Relaxed structures: K2PbSeTe

One point defect at a time was put into K2PbSeTe: Te-on-Se antisite; Pb vacancy. The perfect cell has 40 atoms. Its lattice was held, and the atoms relaxed.

K2PbSeTe (P21/m), relaxed in r2SCAN:
{"group": "P2_1/m", "cell": {"a": 9.396, "b": 4.578, "c": 9.853, "beta": 102.7}, "sites": [["K", "2e", 0.1389, 0.25, 0.398], ["K", "2e", 0.2955, 0.25, 0.894], ["Pb", "2e", 0.4919, 0.75, 0.6321], ["Se", "2e", 0.2119, 0.75, 0.653], ["Te", "2e", 0.3493, 0.75, 0.1829]]}

K2PbSeTe (P21/m), relaxed in r2SCAN+rVV10:
{"group": "P2_1/m", "cell": {"a": 9.293, "b": 4.537, "c": 9.724, "beta": 102.58}, "sites": [["K", "2e", 0.1374, 0.25, 0.3931], ["K", "2e", 0.2945, 0.25, 0.8935], ["Pb", "2e", 0.494, 0.75, 0.631], ["Se", "2e", 0.2117, 0.75, 0.6509], ["Te", "2e", 0.3454, 0.75, 0.1808]]}

A neutral Te-on-Se antisite in K2PbSeTe (P21/m), 40-atom cell, relaxed in r2SCAN:
40
Lattice="-7.2378 0 -9.6056 9.396 9.1554 -0.0076 9.396 -9.1554 -0.0076" pbc="T T T"
K 8.513 -3.345 -8.671
K -0.883 1.056 -8.663
K -0.841 -3.439 -8.595
K 8.555 1.15 -8.602
Te 4.998 -3.405 -7.888
Te -4.398 1.116 -7.88
Te 5.058 1.151 -7.852
Te 5.058 5.715 -7.852
Se -0.594 -1.166 -6.271
Se 8.802 -1.123 -6.279
Se 8.833 3.433 -6.301
Te -0.53 3.433 -6.247
Pb 6.001 -5.722 -6.125
Pb -3.266 -1.145 -6.071
Pb 6.13 -1.144 -6.079
Pb 6.17 3.433 -6.082
K 2.56 -5.722 -5.791
K 11.989 -1.165 -5.807
K 2.593 -1.124 -5.799
K 2.745 3.433 -5.726
K 8.952 1.163 -3.837
K 8.952 5.704 -3.837
K 8.964 -3.321 -3.709
K -0.432 1.032 -3.701
Pb 5.406 -3.466 -3.564
Pb 14.802 1.178 -3.571
Pb 5.437 1.134 -3.538
Pb 5.437 5.733 -3.538
Se 12.126 1.145 -3.357
Se 2.73 -3.434 -3.35
Se 12.164 -3.418 -3.32
Se 2.768 1.13 -3.312
Te 6.472 -5.722 -1.75
Te 6.526 -1.176 -1.785
Te 15.922 -1.113 -1.793
Te 6.527 3.433 -1.768
K 3.023 -1.175 -1.026
K 12.419 -1.114 -1.034
K 3.027 3.433 -1.016
K 12.372 3.433 -1.031

A neutral Te-on-Se antisite in K2PbSeTe (P21/m), 40-atom cell, relaxed in PBEsol:
40
Lattice="-7.246 0 -9.4857 9.3675 9.0259 0.022 9.3675 -9.0259 0.022" pbc="T T T"
K -0.893 -3.388 -8.467
K 8.435 -3.294 -8.516
K -0.933 1.038 -8.538
K 8.474 1.132 -8.445
Te -4.405 1.095 -7.759
Te 4.962 -3.352 -7.737
Te 5.022 1.135 -7.7
Te 5.022 5.634 -7.7
Se -0.592 -1.145 -6.176
Se 8.775 -1.112 -6.154
Te -0.53 3.385 -6.159
Se 8.806 3.385 -6.175
Pb 5.984 -5.641 -5.989
Pb -3.259 -1.127 -5.958
Pb 6.109 -1.13 -5.936
Pb 6.148 3.385 -5.938
K 2.544 -5.641 -5.706
K 2.57 -1.107 -5.715
K 11.938 -1.15 -5.693
K 2.721 3.385 -5.646
K 8.91 1.146 -3.741
K 8.91 5.623 -3.741
K 8.92 -3.279 -3.618
K -0.448 1.022 -3.64
Pb 5.363 -3.417 -3.526
Pb 5.392 1.119 -3.498
Pb 14.731 1.161 -3.504
Pb 5.392 5.65 -3.498
Se 2.692 -3.384 -3.295
Se 2.729 1.115 -3.256
Se 12.06 1.128 -3.273
Se 12.096 -3.372 -3.234
Te 6.497 -1.161 -1.758
Te 6.444 -5.641 -1.722
Te 15.864 -1.095 -1.736
Te 6.498 3.385 -1.736
K 3.036 -1.16 -1.002
K 12.404 -1.097 -0.98
K 3.038 3.385 -0.99
K 12.352 3.385 -0.981

A neutral Te-on-Se antisite in K2PbSeTe (P21/m), 40-atom cell, relaxed in r2SCAN+rVV10:
40
Lattice="-7.1704 0 -9.4935 9.2928 9.0738 0.0044 9.2928 -9.0738 0.0044" pbc="T T T"
K -0.837 -3.403 -8.483
K 8.408 -3.319 -8.544
K -0.885 1.05 -8.548
K 8.456 1.135 -8.479
Te 4.897 -3.374 -7.801
Te -4.396 1.105 -7.806
Te 4.966 1.14 -7.768
Te 4.966 5.665 -7.768
Se -0.599 -1.15 -6.17
Se 8.694 -1.118 -6.166
Se 8.725 3.403 -6.19
Te -0.54 3.403 -6.143
Pb 5.904 -5.671 -6.032
Pb -3.26 -1.133 -5.986
Pb 6.032 -1.135 -5.982
Pb 6.075 3.403 -5.988
K 2.525 -5.671 -5.752
K 11.847 -1.156 -5.761
K 2.554 -1.113 -5.765
K 2.703 3.403 -5.703
K 8.853 1.15 -3.734
K 8.853 5.655 -3.734
K 8.869 -3.295 -3.598
K -0.424 1.026 -3.603
Pb 5.37 -3.435 -3.524
Pb 5.393 1.128 -3.499
Pb 14.663 1.167 -3.52
Pb 5.393 5.678 -3.499
Se 2.703 -3.404 -3.326
Se 12.029 -3.391 -3.286
Se 2.736 1.122 -3.29
Se 11.996 1.135 -3.321
Te 6.436 -5.671 -1.701
Te 6.479 -1.162 -1.736
Te 15.772 -1.107 -1.731
Te 6.481 3.403 -1.714
K 2.983 -1.165 -1.017
K 12.275 -1.103 -1.013
K 2.972 3.403 -1.008
K 12.238 3.403 -1.008

A neutral Pb vacancy in K2PbSeTe (P21/m), 40-atom cell, spin-polarized, relaxed in r2SCAN:
39
Lattice="-7.2378 0 -9.6056 9.396 9.1554 -0.0076 9.396 -9.1554 -0.0076" pbc="T T T"
K -0.761 -3.445 -8.632
K 8.635 1.157 -8.64
K 8.359 -3.468 -8.488
K -1.037 1.179 -8.481
Te 5.102 1.246 -7.894
Te 5.102 5.62 -7.894
Te 4.893 -3.263 -7.735
Te -4.503 0.974 -7.728
Se -0.634 -1.175 -6.28
Se 8.762 -1.114 -6.287
Se 8.911 3.433 -6.304
Se -0.464 3.433 -6.183
Pb -3.314 -1.247 -6.112
Pb 6.082 -1.042 -6.12
Pb 6.241 3.433 -6.118
K 2.904 -5.722 -5.835
K 2.549 -1.141 -5.805
K 11.945 -1.148 -5.813
K 2.69 3.433 -5.768
K 8.981 1.16 -3.853
K 8.981 5.707 -3.853
K 8.935 -3.432 -3.848
K -0.461 1.143 -3.841
Pb 5.408 -3.388 -3.67
Pb 14.804 1.099 -3.678
Pb 5.426 1.17 -3.491
Pb 5.426 5.697 -3.491
Se 12.144 1.118 -3.352
Se 12.154 -3.456 -3.326
Se 2.748 -3.407 -3.345
Se 2.758 1.167 -3.318
Te 6.519 -5.722 -1.911
Te 15.89 -1.16 -1.788
Te 6.493 -1.129 -1.781
Te 6.491 3.433 -1.691
K 12.454 3.433 -1.114
K 2.98 -1.14 -0.999
K 12.377 -1.149 -1.007
K 2.955 3.433 -0.895

A neutral Pb vacancy in K2PbSeTe (P21/m), 40-atom cell, spin-polarized, relaxed in PBEsol:
39
Lattice="-7.246 0 -9.4857 9.3675 9.0259 0.022 9.3675 -9.0259 0.022" pbc="T T T"
K -0.811 -3.41 -8.528
K 8.556 1.154 -8.506
K 8.286 -3.449 -8.279
K -1.081 1.193 -8.301
Te 5.068 1.248 -7.766
Te 5.068 5.522 -7.766
Te -4.526 0.927 -7.569
Te 4.841 -3.183 -7.547
Se -0.638 -1.188 -6.194
Se 8.73 -1.069 -6.172
Se 8.86 3.385 -6.17
Se -0.413 3.385 -6.116
Pb 6.064 -0.972 -5.979
Pb 6.2 3.385 -5.974
Pb 6.064 7.742 -5.979
K 2.843 -5.641 -5.723
K 11.887 -1.166 -5.685
K 2.519 -1.09 -5.707
K 2.651 3.385 -5.7
K 8.899 -3.432 -3.819
K -0.468 1.175 -3.841
Pb 5.368 -3.33 -3.665
K 8.941 1.136 -3.742
K 8.941 5.633 -3.742
Pb 14.735 1.073 -3.643
Pb 5.388 1.171 -3.427
Pb 5.388 5.598 -3.427
Se 2.713 -3.342 -3.294
Se 12.081 1.086 -3.272
Se 12.103 -3.419 -3.211
Se 2.736 1.163 -3.233
Te 6.475 -5.641 -1.916
Te 6.469 -1.103 -1.759
Te 15.836 -1.153 -1.737
Te 6.474 3.385 -1.64
K 12.435 3.385 -1.09
K 3.003 -1.119 -0.968
K 12.37 -1.137 -0.946
K 2.974 3.385 -0.839

A neutral Pb vacancy in K2PbSeTe (P21/m), 40-atom cell, spin-polarized, relaxed in r2SCAN+rVV10:
39
Lattice="-7.1704 0 -9.4935 9.2928 9.0738 0.0044 9.2928 -9.0738 0.0044" pbc="T T T"
K -0.767 -3.418 -8.521
K 8.526 1.149 -8.517
K 8.294 -3.436 -8.382
K -0.999 1.168 -8.386
Te 4.987 1.218 -7.8
Te 4.987 5.587 -7.8
Te 4.851 -3.289 -7.636
Te -4.442 1.021 -7.64
Se -0.617 -1.168 -6.188
Se 8.675 -1.1 -6.184
Se 8.786 3.403 -6.189
Pb -3.286 -1.22 -6.03
Pb 6.007 -1.048 -6.026
Se -0.586 3.403 -6.044
Pb 6.124 3.403 -6.018
K 2.828 -5.671 -5.781
K 2.53 -1.129 -5.768
K 11.822 -1.14 -5.763
K 2.593 3.403 -5.76
K 8.833 -3.37 -3.716
K -0.46 1.102 -3.721
K 8.876 1.151 -3.744
K 8.876 5.654 -3.744
Pb 5.368 -3.388 -3.645
Pb 14.661 1.12 -3.641
Pb 5.38 1.158 -3.468
Pb 5.38 5.647 -3.468
Se 2.718 -3.372 -3.315
Se 12.014 -3.435 -3.297
Se 12.01 1.104 -3.311
Se 2.721 1.166 -3.301
Te 6.463 -5.671 -1.833
Te 6.45 -1.126 -1.748
Te 15.743 -1.143 -1.744
Te 6.465 3.403 -1.665
K 12.297 3.403 -1.081
K 12.24 -1.15 -0.983
K 2.947 -1.118 -0.987
K 2.93 3.403 -0.888
